Relaxed structures: SiGe5N8

One point defect at a time was put into SiGe5N8: N vacancy (next to 4 Ge); N vacancy (next to 3 Ge and 1 Si); Ge vacancy (6-fold site). The perfect cell has 28 atoms. Its lattice was held, and the atoms relaxed.

SiGe5N8 (R-3m), relaxed in PBEsol (GPAW):
{"group": "R-3m", "cell": {"a": 5.779, "c": 14.135}, "sites": [["Ge", "6c", 0, 0, 0.3739], ["Ge", "9d", 0, 0.5, 0.5], ["N", "6c", 0, 0, 0.2409], ["N", "18h", 0.0283, 0.5141, 0.7493], ["Si", "3a", 0, 0, 0]]}

A neutral N vacancy (next to 4 Ge) in SiGe5N8 (R-3m), 28-atom cell, relaxed in PBEsol (GPAW):
27
Lattice="4.0865 -4.0865 0 0 -4.0865 4.0865 -8.1647 -4.0782 -4.0782" pbc="T T T"
Ge -5.107 -5.107 -3.076
N -5.21 -7.079 -2.992
N -7.079 -5.21 -2.992
Ge -2.012 -6.099 -2.012
N -7.079 -7.079 -1.123
N -3.004 -3.004 -1.133
Ge -3.076 -9.194 -1.021
Ge -5.107 -7.163 -1.021
Ge 1.022 -5.113 -1.027
Ge -1.027 -3.064 -1.027
N -5.026 -9.113 -0.94
N -3.1 -7.187 -0.89
N -0.936 -5.022 -0.936
Ge -4.184 -4.184 -0.098
N -3.1 -9.063 0.986
N -4.976 -7.187 0.986
Ge -1.027 -5.113 1.022
N 0.978 -4.973 0.978
N -0.886 -3.108 0.978
Si 1.015 -3.071 1.015
Si -3.029 -7.115 1.058
N -1.133 -7.09 1.083
N -3.004 -5.219 1.083
Ge 2.041 -6.132 2.041
N -1.094 -5.18 2.993
N 0.978 -7.195 3.2
Ge -0.016 -4.103 4.07

A neutral N vacancy (next to 3 Ge and 1 Si) in SiGe5N8 (R-3m), 28-atom cell, relaxed in PBEsol (GPAW):
27
Lattice="4.0865 -4.0865 0 0 -4.0865 4.0865 -8.1647 -4.0782 -4.0782" pbc="T T T"
Ge -5.093 -5.09 -3.057
N -5.162 -7.099 -3.013
N -7.114 -5.262 -3.003
Ge -2.048 -6.118 -2.031
N -7.114 -7.09 -1.176
N -5.192 -5.176 -1.089
N -3.021 -2.998 -1.121
Ge -3.089 -9.193 -1.02
Ge -5.093 -7.144 -1.004
Ge 0.998 -5.09 -1.003
N -0.969 -5.044 -0.957
Ge -1.018 -3.071 -1.007
N -5.047 -9.093 -0.92
N -3.111 -7.193 -0.886
Ge -0.018 -8.17 0.003
N -3.111 -9.059 0.979
N -4.991 -7.189 0.984
Si -3.056 -7.141 1.032
Ge -1.018 -5.093 1.016
N 0.933 -4.938 0.992
Si 1.175 -3.103 0.984
N -1.138 -7.075 1.098
N -3.021 -5.207 1.089
Ge 2.13 -6.21 1.963
N -1.123 -5.165 3.008
N 0.933 -7.181 3.235
Ge 0.016 -4.123 4.05
